Relaxed structures: Si7C5Ge2

In Si7C5Ge2, one Ge atom in 4 was replaced by P, Sn or Sb. All runs used one cell of 28 atoms, in which the atoms and the lattice relaxed.

Si7C5Ge2 (Imm2), relaxed in r2SCAN:
{"group": "Imm2", "cell": {"a": 3.122, "b": 24.123, "c": 4.699}, "sites": [["C", "2a", 0, 0, 0.9987], ["C", "4d", 0, 0.1553, 0.9913], ["C", "4d", 0, 0.2795, 0.9874], ["Ge", "4d", 0, 0.4206, 0.9833], ["Si", "2b", 0, 0.5, 0.7144], ["Si", "4d", 0, 0.0774, 0.8535], ["Si", "4d", 0, 0.2167, 0.7299], ["Si", "4d", 0, 0.3391, 0.7233]]}

Si7C5Ge2 (Imm2), relaxed in PBEsol:
{"group": "Imm2", "cell": {"a": 3.102, "b": 24.189, "c": 4.686}, "sites": [["C", "2a", 0, 0, 0.9962], ["C", "4d", 0, 0.1555, 0.9894], ["C", "4d", 0, 0.2791, 0.9867], ["Ge", "4d", 0, 0.42, 0.9821], ["Si", "2b", 0, 0.5, 0.7158], ["Si", "4d", 0, 0.0775, 0.86], ["Si", "4d", 0, 0.2167, 0.7287], ["Si", "4d", 0, 0.3384, 0.7222]]}

Si7C5Ge2 (Imm2), relaxed in HSE06:
{"group": "Imm2", "cell": {"a": 3.104, "b": 24.136, "c": 4.69}, "sites": [["C", "2a", 0, 0, 0.9975], ["C", "4d", 0, 0.1555, 0.9903], ["C", "4d", 0, 0.2792, 0.9867], ["Ge", "4d", 0, 0.4203, 0.9825], ["Si", "2b", 0, 0.5, 0.7148], ["Si", "4d", 0, 0.0775, 0.8579], ["Si", "4d", 0, 0.2167, 0.7291], ["Si", "4d", 0, 0.3386, 0.7226]]}

P substituting for Ge in Si7C5Ge2 (Imm2), 1 in 4, relaxed in r2SCAN:
28
Lattice="-3.1727 -0.0017 -4.6583 -3.1718 0.0005 4.6576 1.5882 11.911 2.332" pbc="T T T"
Si -3.167 1.849 -3.813
Ge -1.581 1.883 -2.256
C -1.579 5.228 -2.273
Si -1.36 10.11 -1.679
Si -1.573 6.743 -1.072
Si -4.757 0.002 -1.031
Si -1.583 3.792 -1.036
Si -1.585 0.059 -0.936
Ge -3.18 10.065 -0.113
C -3.196 0.131 0
C -3.174 3.635 0.029
C 0.004 3.629 0.036
C -3.172 6.64 0.034
C 0.002 6.641 0.07
Ge 0.006 10.043 0.206
Si -3.174 1.859 0.836
Si -3.18 5.138 1.244
Si -3.173 8.116 1.232
Si 0.011 5.13 1.257
Si 0.002 8.067 1.341
P -1.587 1.874 2.34
C -1.591 5.182 2.378
C -4.726 8.216 2.362
C -1.618 8.19 2.359
Si -1.816 10.101 2.955
Si -1.587 3.751 3.612
Si -1.597 6.724 3.585
C -3.145 0.12 4.663

P substituting for Ge in Si7C5Ge2 (Imm2), 1 in 4, relaxed in PBEsol:
28
Lattice="-3.1438 -0.0009 -4.6467 -3.1426 -0.0001 4.6459 1.5734 11.9601 2.3244" pbc="T T T"
Si -3.13 1.863 -3.852
C -1.565 5.262 -2.264
C -1.544 8.244 -2.28
Ge -1.567 1.909 -2.227
Si -1.379 10.139 -1.704
Si -1.561 6.769 -1.062
Si -4.714 0.036 -1.048
Si -1.568 3.838 -1.021
Si -1.57 0.049 -0.942
Ge -3.151 10.093 -0.078
C -6.255 0.103 0.012
C -3.172 0.11 0.009
C -3.146 3.662 0.038
C 0.005 3.656 0.046
C -3.144 6.66 0.039
C 0.002 6.66 0.071
Ge 0.006 10.07 0.191
Si -3.154 1.87 0.784
Si -3.151 5.161 1.247
Si -3.145 8.127 1.238
Si 0.01 5.155 1.26
Si 0.002 8.082 1.334
P -1.574 1.905 2.334
C -1.576 5.213 2.376
C -1.598 8.217 2.362
Si -1.766 10.128 2.919
Si -1.572 3.784 3.609
Si -1.581 6.747 3.583

P substituting for Ge in Si7C5Ge2 (Imm2), 1 in 4, relaxed in HSE06:
28
Lattice="-3.1611 -0.0003 -4.6472 -3.1595 -0.0011 4.646 1.5827 11.9138 2.3225" pbc="T T T"
Si -3.149 1.854 -3.808
C -1.572 5.232 -2.266
Ge -1.574 1.886 -2.24
Si -1.338 10.11 -1.695
Si -1.565 6.745 -1.068
Si -4.74 0.011 -1.04
Si -1.576 3.801 -1.03
Si -1.578 0.056 -0.924
Ge -3.174 10.066 -0.125
C -6.288 0.124 0.009
C -3.19 0.138 0.002
C -3.164 3.639 0.029
C 0.007 3.632 0.038
C -3.161 6.635 0.031
C 0.003 6.637 0.072
Ge 0.011 10.038 0.211
Si -3.167 1.864 0.826
Si -3.169 5.139 1.241
Si -3.162 8.111 1.225
Si 0.013 5.13 1.257
Si 0.003 8.059 1.343
P -1.582 1.882 2.328
C -1.585 5.184 2.371
C -4.705 8.212 2.359
C -1.614 8.184 2.353
Si -1.827 10.1 2.915
Si -1.58 3.757 3.6
Si -1.592 6.723 3.575

Sn substituting for Ge in Si7C5Ge2 (Imm2), 1 in 4, relaxed in r2SCAN:
28
Lattice="-3.1122 -0.0714 -4.6873 -3.1123 0.0721 4.6874 1.5549 12.9164 2.5329" pbc="T T T"
Si -2.825 2.386 -4.071
C -1.557 5.735 -2.149
Ge -1.549 2.059 -1.754
Si -1.549 10.528 -1.54
Si -1.557 7.292 -0.973
Si -1.558 4.309 -0.858
C -3.151 4.323 0.184
C 0.036 4.333 0.181
C -3.12 7.274 0.152
C 0.005 7.292 0.153
Ge -3.115 10.73 0.15
Ge 0.001 10.804 0.169
Si -3.406 2.451 0.63
Si -3.13 5.78 1.376
Si 0.015 5.79 1.377
Si -3.115 8.736 1.361
Si 0.001 8.764 1.361
Si -3.114 12.606 1.521
Si 0 12.686 1.588
C -4.664 12.258 2.395
C -1.563 12.275 2.398
Sn -1.552 2.052 2.515
C -1.557 5.87 2.484
C -4.668 8.803 2.46
C -1.559 8.828 2.452
Si -1.565 10.616 3.143
Si -1.556 4.449 3.721
Si -1.557 7.39 3.697

Sn substituting for Ge in Si7C5Ge2 (Imm2), 1 in 4, relaxed in PBEsol:
28
Lattice="-3.0991 -0.0529 -4.6796 -3.0991 0.052 4.6797 1.5516 12.8097 2.4771" pbc="T T T"
Si -2.836 2.312 -4.146
C -1.547 5.692 -2.177
C -1.546 8.678 -2.24
Ge -1.551 2.043 -1.851
Si -1.539 10.478 -1.572
Si -1.548 7.233 -0.995
Si -1.547 4.265 -0.898
C -3.131 4.254 0.149
C -3.103 7.204 0.126
C 0.008 7.223 0.128
C 0.036 4.265 0.151
Ge -3.097 10.67 0.152
Ge 0 10.744 0.173
Si -3.359 2.352 0.516
Si -3.113 5.709 1.344
Si 0.017 5.721 1.346
Si -3.099 8.658 1.339
Si 0.003 8.686 1.339
Si -3.097 12.563 1.507
Si 0.001 12.644 1.569
C -1.55 8.758 2.434
C -4.641 12.22 2.4
C -1.555 12.251 2.416
Sn -1.558 2.027 2.452
C -1.548 5.807 2.452
Si -1.558 10.553 3.107
Si -1.548 4.385 3.688
Si -1.548 7.314 3.669

Sn substituting for Ge in Si7C5Ge2 (Imm2), 1 in 4, relaxed in HSE06:
28
Lattice="-3.0969 -0.063 -4.6874 -3.0961 0.0615 4.6869 1.5519 12.8583 2.5076" pbc="T T T"
Si -2.809 2.365 -4.097
C -1.545 5.711 -2.163
Ge -1.553 2.045 -1.771
Si -1.537 10.496 -1.567
Si -1.545 7.261 -0.986
Si -1.545 4.291 -0.874
C -3.101 7.236 0.137
C 0.01 7.255 0.14
Ge -3.097 10.694 0.147
C -3.134 4.295 0.162
C 0.043 4.304 0.165
Ge 0.004 10.769 0.168
Si -3.378 2.417 0.573
Si -3.096 8.691 1.348
Si 0.005 8.72 1.349
Si -3.112 5.745 1.358
Si 0.021 5.757 1.36
Si -3.096 12.567 1.519
Si 0.003 12.639 1.592
C -4.64 8.759 2.449
C -1.548 8.786 2.441
C -4.635 12.231 2.41
C -1.555 12.25 2.413
Sn -1.553 2.029 2.478
C -1.546 5.838 2.466
Si -1.556 10.576 3.116
Si -1.545 4.418 3.697
Si -1.545 7.35 3.683

Sb substituting for Ge in Si7C5Ge2 (Imm2), 1 in 4, relaxed in r2SCAN:
28
Lattice="-3.1106 -0.0578 -4.7 -3.1228 0.0747 4.7081 1.5221 12.7634 2.5246" pbc="T T T"
C -1.605 5.673 -2.16
Ge -1.38 2.034 -1.649
Si -1.558 10.47 -1.559
Si -1.593 7.222 -0.981
Si -1.625 4.253 -0.861
C 0.007 4.254 0.124
C -0.029 7.2 0.145
Ge -3.123 10.636 0.133
C -3.2 4.234 0.217
C -3.157 7.195 0.154
Ge -0.04 10.682 0.175
Si -3.518 2.386 0.838
Si -3.176 5.702 1.391
Si -0.014 5.693 1.357
Si -3.15 8.654 1.366
Si -0.034 8.664 1.366
Si -3.131 12.494 1.519
Si -0.046 12.548 1.583
Sb -1.329 2.035 2.362
C -4.69 12.223 2.405
C -1.603 12.213 2.443
C -1.586 5.774 2.483
C -4.704 8.741 2.466
C -1.596 8.742 2.463
Si -1.611 10.535 3.175
Si -1.573 4.378 3.74
Si -1.596 7.303 3.709
Si -2.894 2.39 5.038

Sb substituting for Ge in Si7C5Ge2 (Imm2), 1 in 4, relaxed in PBEsol:
28
Lattice="-3.099 -0.037 -4.6886 -3.1046 0.0412 4.6925 1.5421 12.6234 2.4466" pbc="T T T"
C -1.558 8.597 -2.263
C -1.573 5.613 -2.198
Ge -1.409 2.009 -1.808
Si -1.528 10.409 -1.616
Si -1.566 7.144 -1.012
Si -1.588 4.193 -0.913
C 0.025 4.165 0.09
C -3.121 7.093 0.117
C -0.012 7.113 0.115
Ge -3.08 10.53 0.116
C -3.156 4.127 0.161
Ge -0.048 10.59 0.179
Si -3.442 2.213 0.663
Si -3.137 5.595 1.342
Si 0.006 5.603 1.318
Si -3.114 8.541 1.334
Si -0.02 8.562 1.341
Si -3.102 12.414 1.465
Si -0.043 12.477 1.551
Sb -1.328 1.999 2.307
C -1.559 5.69 2.438
C -1.574 8.659 2.441
C -4.654 12.167 2.386
C -1.595 12.214 2.469
Si -1.602 10.471 3.131
Si -1.545 4.29 3.691
Si -1.569 7.202 3.669
Si -2.873 2.246 4.95

Sb substituting for Ge in Si7C5Ge2 (Imm2), 1 in 4, relaxed in HSE06:
28
Lattice="-3.0984 -0.051 -4.6915 -3.1132 0.0576 4.7015 1.5366 12.676 2.4888" pbc="T T T"
C -1.564 8.617 -2.253
C -1.583 5.633 -2.173
Ge -1.342 2.014 -1.678
Si -1.541 10.424 -1.59
Si -1.575 7.173 -0.995
Si -1.604 4.216 -0.878
C 0.029 4.2 0.105
C -3.133 7.134 0.139
C -0.017 7.144 0.13
Ge -3.096 10.569 0.123
C -3.175 4.179 0.196
Ge -0.042 10.616 0.17
Si -3.482 2.326 0.801
Si 0.003 5.639 1.335
Si -3.153 5.645 1.372
Si -3.128 8.586 1.352
Si -0.027 8.599 1.353
Si -3.112 12.432 1.499
Si -0.052 12.477 1.573
Sb -1.319 2.003 2.306
C -4.667 12.176 2.397
C -1.567 5.722 2.459
C -1.582 8.685 2.451
C -1.601 12.187 2.461
Si -1.604 10.483 3.153
Si -1.553 4.324 3.707
Si -1.58 7.243 3.689
Si -2.864 2.311 4.996
